Relaxed structures: MgGa2SnN4

The Mg and Sn atoms of MgGa2SnN4 were arranged in different patterns on the sites that they share. All patterns used one cell of 16 atoms with 4 of these sites, and the atoms and the lattice relaxed.

MgGa2SnN4 (Fmm2), relaxed in HSE06 (VASP):
{"group": "Fmm2", "cell": {"a": 6.559, "b": 6.56, "c": 9.313}, "sites": [["Ga", "8b", 0.25, 0.25, 0.25], ["Mg", "4a", 0, 0, 0], ["N", "8c", 0, 0.2491, 0.3667], ["N", "8d", 0.2491, 0, 0.6333], ["Sn", "4a", 0, 0, 0.5]]}

MgGa2SnN4 (started in Fmm2), relaxed in PBEsol (VASP):
{"group": "I-42m", "cell": {"a": 4.642, "c": 9.333}, "sites": [["Ga", "4d", 0, 0.5, 0.25], ["Mg", "2a", 0, 0, 0], ["N", "8i", 0.2497, 0.2497, 0.1338], ["Sn", "2b", 0, 0, 0.5]]}

MgGa2SnN4 (started in Fmm2), relaxed in r2SCAN (VASP):
{"group": "I-42m", "cell": {"a": 4.646, "c": 9.34}, "sites": [["Ga", "4d", 0, 0.5, 0.25], ["Mg", "2a", 0, 0, 0], ["N", "8i", 0.2496, 0.2496, 0.1333], ["Sn", "2b", 0, 0, 0.5]]}

MgGa2SnN4 (Pmm2), relaxed in HSE06 (VASP):
{"group": "Pmm2", "cell": {"a": 3.287, "b": 6.593, "c": 4.654}, "sites": [["Ga", "2h", 0.5, 0.2345, 0.4991], ["Mg", "1a", 0, 0, 0.9912], ["N", "1c", 0.5, 0, 0.7329], ["N", "1d", 0.5, 0.5, 0.7353], ["N", "2g", 0, 0.2511, 0.2667], ["Sn", "1b", 0, 0.5, 0.0089]]}

MgGa2SnN4 (Pmm2), relaxed in PBEsol (VASP):
{"group": "Pmm2", "cell": {"a": 3.289, "b": 6.594, "c": 4.665}, "sites": [["Ga", "2h", 0.5, 0.2347, 0.4995], ["Mg", "1a", 0, 0, 0.9911], ["N", "1c", 0.5, 0, 0.733], ["N", "1d", 0.5, 0.5, 0.7321], ["N", "2g", 0, 0.2496, 0.2677], ["Sn", "1b", 0, 0.5, 0.0092]]}

MgGa2SnN4 (Amm2), relaxed in HSE06 (VASP):
{"group": "Amm2", "cell": {"a": 3.284, "b": 6.57, "c": 9.341}, "sites": [["Ga", "4e", 0.5, 0.2362, 0.7502], ["Mg", "2a", 0, 0, 0.9953], ["N", "2b", 0.5, 0, 0.3665], ["N", "2b", 0.5, 0, 0.8667], ["N", "4d", 0, 0.2476, 0.1322], ["Sn", "2a", 0, 0, 0.5045]]}

MgGa2SnN4 (Amm2), relaxed in PBEsol (VASP):
{"group": "Amm2", "cell": {"a": 3.286, "b": 6.575, "c": 9.364}, "sites": [["Ga", "4e", 0.5, 0.236, 0.7503], ["Mg", "2a", 0, 0, 0.9953], ["N", "2b", 0.5, 0, 0.3649], ["N", "2b", 0.5, 0, 0.867], ["N", "4d", 0, 0.2461, 0.1327], ["Sn", "2a", 0, 0, 0.5047]]}

MgGa2SnN4 (Amm2), relaxed in r2SCAN (VASP):
{"group": "Amm2", "cell": {"a": 3.291, "b": 6.582, "c": 9.364}, "sites": [["Ga", "4e", 0.5, 0.236, 0.7503], ["Mg", "2a", 0, 0, 0.9954], ["N", "2b", 0.5, 0, 0.3653], ["N", "2b", 0.5, 0, 0.8676], ["N", "4d", 0, 0.2465, 0.1323], ["Sn", "2a", 0, 0, 0.5043]]}
